Relaxed structures: Li3In2

In Li3In2, every In atom was replaced by Al or Ga. Each began in the structure of Li3In2, and the atoms and the lattice relaxed within its symmetry.

Li3In2 (R-3m), relaxed in RPBE (GPAW):
{"group": "R-3m", "cell": {"a": 4.819, "c": 14.845}, "sites": [["In", "6c", 0, 0, 0.2081], ["Li", "3a", 0, 0, 0], ["Li", "6c", 0, 0, 0.4041]]}

Li3Al2 (R-3m), relaxed in RPBE (GPAW):
{"group": "R-3m", "cell": {"a": 4.5, "c": 14.305}, "sites": [["Al", "6c", 0, 0, 0.1971], ["Li", "3a", 0, 0, 0], ["Li", "6c", 0, 0, 0.4027]]}

Li3Al2 (R-3m), relaxed in r2SCAN (our DFT code):
{"group": "R-3m", "cell": {"a": 4.448, "c": 14.176}, "sites": [["Al", "6c", 0, 0, 0.1963], ["Li", "3a", 0, 0, 0], ["Li", "6c", 0, 0, 0.4033]]}

Li3Ga2 (R-3m), relaxed in RPBE (GPAW):
{"group": "R-3m", "cell": {"a": 4.448, "c": 14.079}, "sites": [["Ga", "6c", 0, 0, 0.2012], ["Li", "3a", 0, 0, 0], ["Li", "6c", 0, 0, 0.4035]]}

Li3Al2 (R-3m), held on the lattice of Li3In2, relaxed in RPBE (GPAW):
{"group": "R-3m", "cell": {"a": 4.819, "c": 14.844}, "sites": [["Al", "6c", 0, 0, 0.1956], ["Li", "3a", 0, 0, 0], ["Li", "6c", 0, 0, 0.4022]]}

Li3Al2 (R-3m), held on the lattice of Li3In2, relaxed in r2SCAN (our DFT code):
{"group": "R-3m", "cell": {"a": 4.738, "c": 14.621}, "sites": [["Al", "6c", 0, 0, 0.1945], ["Li", "3a", 0, 0, 0], ["Li", "6c", 0, 0, 0.4026]]}
